Relaxed structures: IrNiCu

Hydrostatic pressure was applied to IrNiCu. The atoms and the lattice relaxed at each pressure.

IrNiCu (I4mm), relaxed in LDA (GPAW):
{"group": "I4mm", "cell": {"a": 2.589, "c": 10.505}, "sites": [["Cu", "2a", 0, 0, 0.322], ["Ir", "2a", 0, 0, 0.9998], ["Ni", "2a", 0, 0, 0.6627]]}

IrNiCu (I4mm), relaxed in r2SCAN+SOC (our DFT code):
{"group": "I4mm", "cell": {"a": 2.63, "c": 10.593}, "sites": [["Cu", "2a", 0, 0, 0.3222], ["Ir", "2a", 0, 0, 0.0001], ["Ni", "2a", 0, 0, 0.6622]]}

IrNiCu (I4mm), relaxed in MS0 (VASP):
{"group": "I4mm", "cell": {"a": 2.616, "c": 10.405}, "sites": [["Cu", "2a", 0, 0, 0.3226], ["Ir", "2a", 0, 0, 0], ["Ni", "2a", 0, 0, 0.662]]}

IrNiCu (I4mm), at 2.5 GPa, relaxed in r2SCAN (our DFT code):
{"group": "I4mm", "cell": {"a": 2.618, "c": 10.569}, "sites": [["Cu", "2a", 0, 0, 0.3221], ["Ir", "2a", 0, 0, 0], ["Ni", "2a", 0, 0, 0.6625]]}

IrNiCu (I4mm), at 2.5 GPa, relaxed in PBEsol (our DFT code):
{"group": "I4mm", "cell": {"a": 2.605, "c": 10.562}, "sites": [["Cu", "2a", 0, 0, 0.3223], ["Ir", "2a", 0, 0, 0.9995], ["Ni", "2a", 0, 0, 0.6626]]}

IrNiCu (I4mm), at 2.5 GPa, relaxed in LDA (GPAW):
{"group": "I4mm", "cell": {"a": 2.584, "c": 10.452}, "sites": [["Cu", "2a", 0, 0, 0.3218], ["Ir", "2a", 0, 0, 0.9996], ["Ni", "2a", 0, 0, 0.663]]}

IrNiCu (I4mm), at 2.5 GPa, relaxed in r2SCAN+SOC (our DFT code):
{"group": "I4mm", "cell": {"a": 2.624, "c": 10.527}, "sites": [["Cu", "2a", 0, 0, 0.322], ["Ir", "2a", 0, 0, 0.9999], ["Ni", "2a", 0, 0, 0.6626]]}

IrNiCu (I4mm), at 2.5 GPa, relaxed in MS0 (VASP):
{"group": "I4mm", "cell": {"a": 2.612, "c": 10.334}, "sites": [["Cu", "2a", 0, 0, 0.3222], ["Ir", "2a", 0, 0, 0.9999], ["Ni", "2a", 0, 0, 0.6624]]}

IrNiCu (I4mm), at 2.5 GPa, relaxed in HSE06 (our DFT code):
{"group": "I4mm", "cell": {"a": 2.599, "c": 10.801}, "sites": [["Cu", "2a", 0, 0, 0.3225], ["Ir", "2a", 0, 0, 0.0018], ["Ni", "2a", 0, 0, 0.6602]]}

IrNiCu (I4mm), at 5 GPa, relaxed in r2SCAN (our DFT code):
{"group": "I4mm", "cell": {"a": 2.612, "c": 10.51}, "sites": [["Cu", "2a", 0, 0, 0.3219], ["Ir", "2a", 0, 0, 0.9998], ["Ni", "2a", 0, 0, 0.6628]]}

IrNiCu (I4mm), at 5 GPa, relaxed in PBEsol (our DFT code):
{"group": "I4mm", "cell": {"a": 2.6, "c": 10.505}, "sites": [["Cu", "2a", 0, 0, 0.3221], ["Ir", "2a", 0, 0, 0.9994], ["Ni", "2a", 0, 0, 0.663]]}

IrNiCu (I4mm), at 5 GPa, relaxed in LDA (GPAW):
{"group": "I4mm", "cell": {"a": 2.579, "c": 10.4}, "sites": [["Cu", "2a", 0, 0, 0.3217], ["Ir", "2a", 0, 0, 0.9995], ["Ni", "2a", 0, 0, 0.6633]]}

IrNiCu (I4mm), at 5 GPa, relaxed in r2SCAN+SOC (our DFT code):
{"group": "I4mm", "cell": {"a": 2.619, "c": 10.464}, "sites": [["Cu", "2a", 0, 0, 0.3218], ["Ir", "2a", 0, 0, 0.9997], ["Ni", "2a", 0, 0, 0.663]]}

IrNiCu (I4mm), at 5 GPa, relaxed in MS0 (VASP):
{"group": "I4mm", "cell": {"a": 2.606, "c": 10.29}, "sites": [["Cu", "2a", 0, 0, 0.322], ["Ir", "2a", 0, 0, 0.9998], ["Ni", "2a", 0, 0, 0.6627]]}

IrNiCu (I4mm), at 5 GPa, relaxed in HSE06 (our DFT code):
{"group": "I4mm", "cell": {"a": 2.593, "c": 10.736}, "sites": [["Cu", "2a", 0, 0, 0.3223], ["Ir", "2a", 0, 0, 0.0016], ["Ni", "2a", 0, 0, 0.6606]]}

IrNiCu (I4mm), at 7.5 GPa, relaxed in r2SCAN (our DFT code):
{"group": "I4mm", "cell": {"a": 2.607, "c": 10.453}, "sites": [["Cu", "2a", 0, 0, 0.3217], ["Ir", "2a", 0, 0, 0.9997], ["Ni", "2a", 0, 0, 0.6631]]}

IrNiCu (I4mm), at 7.5 GPa, relaxed in PBEsol (our DFT code):
{"group": "I4mm", "cell": {"a": 2.594, "c": 10.451}, "sites": [["Cu", "2a", 0, 0, 0.322], ["Ir", "2a", 0, 0, 0.9993], ["Ni", "2a", 0, 0, 0.6633]]}

IrNiCu (I4mm), at 7.5 GPa, relaxed in LDA (GPAW):
{"group": "I4mm", "cell": {"a": 2.574, "c": 10.351}, "sites": [["Cu", "2a", 0, 0, 0.3215], ["Ir", "2a", 0, 0, 0.9994], ["Ni", "2a", 0, 0, 0.6636]]}

IrNiCu (I4mm), at 7.5 GPa, relaxed in r2SCAN+SOC (our DFT code):
{"group": "I4mm", "cell": {"a": 2.614, "c": 10.404}, "sites": [["Cu", "2a", 0, 0, 0.3216], ["Ir", "2a", 0, 0, 0.9996], ["Ni", "2a", 0, 0, 0.6633]]}

IrNiCu (I4mm), at 7.5 GPa, relaxed in MS0 (VASP):
{"group": "I4mm", "cell": {"a": 2.6, "c": 10.245}, "sites": [["Cu", "2a", 0, 0, 0.3219], ["Ir", "2a", 0, 0, 0.9997], ["Ni", "2a", 0, 0, 0.663]]}

IrNiCu (I4mm), at 7.5 GPa, relaxed in HSE06 (our DFT code):
{"group": "I4mm", "cell": {"a": 2.587, "c": 10.677}, "sites": [["Cu", "2a", 0, 0, 0.3221], ["Ir", "2a", 0, 0, 0.0015], ["Ni", "2a", 0, 0, 0.6609]]}

IrNiCu (I4mm), at 10 GPa, relaxed in r2SCAN (our DFT code):
{"group": "I4mm", "cell": {"a": 2.602, "c": 10.4}, "sites": [["Cu", "2a", 0, 0, 0.3215], ["Ir", "2a", 0, 0, 0.9995], ["Ni", "2a", 0, 0, 0.6634]]}

IrNiCu (I4mm), at 10 GPa, relaxed in PBEsol (our DFT code):
{"group": "I4mm", "cell": {"a": 2.589, "c": 10.4}, "sites": [["Cu", "2a", 0, 0, 0.3218], ["Ir", "2a", 0, 0, 0.9991], ["Ni", "2a", 0, 0, 0.6636]]}

IrNiCu (I4mm), at 10 GPa, relaxed in LDA (GPAW):
{"group": "I4mm", "cell": {"a": 2.569, "c": 10.302}, "sites": [["Cu", "2a", 0, 0, 0.3214], ["Ir", "2a", 0, 0, 0.9993], ["Ni", "2a", 0, 0, 0.6638]]}

IrNiCu (I4mm), at 10 GPa, relaxed in r2SCAN+SOC (our DFT code):
{"group": "I4mm", "cell": {"a": 2.609, "c": 10.346}, "sites": [["Cu", "2a", 0, 0, 0.3214], ["Ir", "2a", 0, 0, 0.9994], ["Ni", "2a", 0, 0, 0.6637]]}

IrNiCu (I4mm), at 10 GPa, relaxed in MS0 (VASP):
{"group": "I4mm", "cell": {"a": 2.594, "c": 10.208}, "sites": [["Cu", "2a", 0, 0, 0.3217], ["Ir", "2a", 0, 0, 0.9996], ["Ni", "2a", 0, 0, 0.6632]]}

IrNiCu (I4mm), at 10 GPa, relaxed in HSE06 (our DFT code):
{"group": "I4mm", "cell": {"a": 2.581, "c": 10.62}, "sites": [["Cu", "2a", 0, 0, 0.3219], ["Ir", "2a", 0, 0, 0.0013], ["Ni", "2a", 0, 0, 0.6613]]}
